Relaxed structures: BaCaIr2N2

In BaCaIr2N2, one Ca atom in 4 was replaced by Na or Sr. All runs used one cell of 24 atoms, in which the atoms and the lattice relaxed.

BaCaIr2N2 (P-4m2), relaxed in HSE06:
{"group": "P-4m2", "cell": {"a": 3.734, "c": 7.929}, "sites": [["Ba", "1a", 0, 0, 0], ["Ca", "1d", 0, 0, 0.5], ["Ir", "2f", 0.5, 0.5, 0.2823], ["N", "2g", 0, 0.5, 0.2811]]}

Na substituting for Ca in BaCaIr2N2 (P-4m2), 1 in 4, relaxed in r2SCAN:
{"group": "I-4m2", "cell": {"a": 7.475, "c": 15.86}, "sites": [["Ba", "2c", 0, 0.5, 0.25], ["Ba", "2d", 0, 0.5, 0.75], ["Ba", "4e", 0, 0, 0.2514], ["Ca", "2b", 0, 0, 0.5], ["Ca", "4f", 0, 0.5, 0.5022], ["Ir", "16j", 0.2458, 0.2493, 0.1082], ["N", "8i", 0, 0.2469, 0.8905], ["N", "8i", 0, 0.2525, 0.3917], ["Na", "2a", 0, 0, 0]]}

Na substituting for Ca in BaCaIr2N2 (P-4m2), 1 in 4, relaxed in PBEsol:
{"group": "I-4m2", "cell": {"a": 7.447, "c": 15.551}, "sites": [["Ba", "2c", 0, 0.5, 0.25], ["Ba", "2d", 0, 0.5, 0.75], ["Ba", "4e", 0, 0, 0.2513], ["Ca", "2b", 0, 0, 0.5], ["Ca", "4f", 0, 0.5, 0.5023], ["Ir", "16j", 0.2455, 0.2493, 0.1073], ["N", "8i", 0, 0.247, 0.8906], ["N", "8i", 0, 0.2524, 0.3919], ["Na", "2a", 0, 0, 0]]}

Na substituting for Ca in BaCaIr2N2 (P-4m2), 1 in 4, relaxed in HSE06:
{"group": "I-4m2", "cell": {"a": 7.44, "c": 15.972}, "sites": [["Ba", "2c", 0, 0.5, 0.25], ["Ba", "2d", 0, 0.5, 0.75], ["Ba", "4e", 0, 0, 0.251], ["Ca", "2b", 0, 0, 0.5], ["Ca", "4f", 0, 0.5, 0.5015], ["Ir", "16j", 0.2473, 0.2493, 0.1095], ["N", "8i", 0, 0.2481, 0.8896], ["N", "8i", 0, 0.2518, 0.3906], ["Na", "2a", 0, 0, 0]]}

Sr substituting for Ca in BaCaIr2N2 (P-4m2), 1 in 4, relaxed in r2SCAN:
{"group": "I-4m2", "cell": {"a": 7.512, "c": 15.987}, "sites": [["Ba", "2c", 0, 0.5, 0.25], ["Ba", "2d", 0, 0.5, 0.75], ["Ba", "4e", 0, 0, 0.248], ["Ca", "2b", 0, 0, 0.5], ["Ca", "4f", 0, 0.5, 0.0029], ["Ir", "16j", 0.2424, 0.2497, 0.6105], ["N", "8i", 0, 0.2457, 0.3894], ["N", "8i", 0, 0.2604, 0.8887], ["Sr", "2a", 0, 0, 0]]}

Sr substituting for Ca in BaCaIr2N2 (P-4m2), 1 in 4, relaxed in PBEsol:
{"group": "I-4m2", "cell": {"a": 7.474, "c": 15.739}, "sites": [["Ba", "2c", 0, 0.5, 0.25], ["Ba", "2d", 0, 0.5, 0.75], ["Ba", "4e", 0, 0, 0.2474], ["Ca", "2b", 0, 0, 0.5], ["Ca", "4f", 0, 0.5, 0.0036], ["Ir", "16j", 0.241, 0.2498, 0.6102], ["N", "8i", 0, 0.2448, 0.389], ["N", "8i", 0, 0.2612, 0.889], ["Sr", "2a", 0, 0, 0]]}

Sr substituting for Ca in BaCaIr2N2 (P-4m2), 1 in 4, relaxed in HSE06:
{"group": "I-4m2", "cell": {"a": 7.477, "c": 16.053}, "sites": [["Ba", "2c", 0, 0.5, 0.25], ["Ba", "2d", 0, 0.5, 0.75], ["Ba", "4e", 0, 0, 0.2481], ["Ca", "2b", 0, 0, 0.5], ["Ca", "4f", 0, 0.5, 0.0027], ["Ir", "16j", 0.243, 0.2498, 0.6112], ["N", "8i", 0, 0.2458, 0.3888], ["N", "8i", 0, 0.2595, 0.888], ["Sr", "2a", 0, 0, 0]]}
